Relaxed structures: Gd3CeO4

In Gd3CeO4 at 15 GPa, every Gd atom was replaced by La or Eu. Each began in the structure of Gd3CeO4, and the atoms and the lattice relaxed at 15 GPa within its symmetry.

La3CeO4 (Amm2), at 15 GPa, spin-polarized, relaxed in PBE:
{"group": "Amm2", "cell": {"a": 3.789, "b": 7.571, "c": 10.802}, "sites": [["Ce", "2b", 0.5, 0, 0.9965], ["La", "2b", 0.5, 0, 0.5034], ["La", "4d", 0, 0.2426, 0.7499], ["O", "2a", 0, 0, 0.3734], ["O", "2a", 0, 0, 0.8896], ["O", "4e", 0.5, 0.2327, 0.1186]]}

Eu3CeO4 (Amm2), at 15 GPa, spin-polarized, relaxed in PBE:
{"group": "Amm2", "cell": {"a": 3.698, "b": 7.379, "c": 10.435}, "sites": [["Ce", "2b", 0.5, 0, 0], ["Eu", "2b", 0.5, 0, 0.4996], ["Eu", "4d", 0, 0.2483, 0.25], ["O", "2a", 0, 0, 0.3751], ["O", "2a", 0, 0, 0.8792], ["O", "4e", 0.5, 0.2442, 0.123]]}
